Relaxed structures: Ba2CuO3

Films of Ba2CuO3 were cut with (010) or (100) faces. Each has the bulk's composition, and bare surfaces. Indices refer to the conventional cell of the ordered crystal (Immm). The in-plane lattice was held at the bulk's, and all atoms relaxed.

Ba2CuO3 (Immm), relaxed in PBEsol (VASP):
{"group": "Immm", "cell": {"a": 3.802, "b": 4.102, "c": 12.993}, "sites": [["Ba", "4j", 0, 0.5, 0.3545], ["Cu", "2d", 0, 0.5, 0], ["O", "2a", 0, 0, 0], ["O", "4j", 0, 0.5, 0.1473]]}

The (010) surface of Ba2CuO3 (Immm), 8.2 Å film, relaxed in PBEsol (VASP):
24
Lattice="12.9933 0 0 0 3.8022 0 0 0 19.1454" pbc="T T F"
O 6.497 1.901 6.3
Ba 4.464 0 6.41
Ba 8.529 0 6.41
Cu 0 0 6.843
O 1.865 0 6.808
O 11.128 0 6.808
O 4.575 1.901 8.244
Cu 6.497 1.901 8.238
O 8.418 1.901 8.244
Ba 1.874 1.901 8.617
Ba 11.119 1.901 8.617
O 0 0 9.022
O 6.497 1.901 10.124
Ba 4.622 0 10.529
Ba 8.371 0 10.529
Cu 0 0 10.908
O 1.922 0 10.901
O 11.072 0 10.901
O 4.632 1.901 12.338
Cu 6.497 1.901 12.303
O 8.361 1.901 12.338
Ba 2.033 1.901 12.736
Ba 10.961 1.901 12.736
O 0 0 12.845

The (100) surface of Ba2CuO3 (Immm), 7.6 Å film, relaxed in PBEsol (VASP):
24
Lattice="12.9933 0 0 0 4.1024 0 0 0 18.6758" pbc="T T F"
Ba 2.288 0 6.336
Ba 10.705 0 6.336
Cu 6.497 0 6.989
O 4.594 0 7.14
O 8.399 0 7.14
O 6.497 2.051 7.095
O 0 0 7.745
Cu 0 2.051 7.765
O 1.937 2.051 7.777
O 11.057 2.051 7.777
Ba 4.629 2.051 8.699
Ba 8.365 2.051 8.699
Ba 1.868 0 9.977
Ba 11.125 0 9.977
O 4.56 0 10.899
Cu 6.497 0 10.91
O 8.433 0 10.899
O 6.497 2.051 10.93
O 1.903 2.051 11.536
O 11.091 2.051 11.536
O 0 0 11.581
Cu 0 2.051 11.686
Ba 4.208 2.051 12.34
Ba 8.785 2.051 12.34
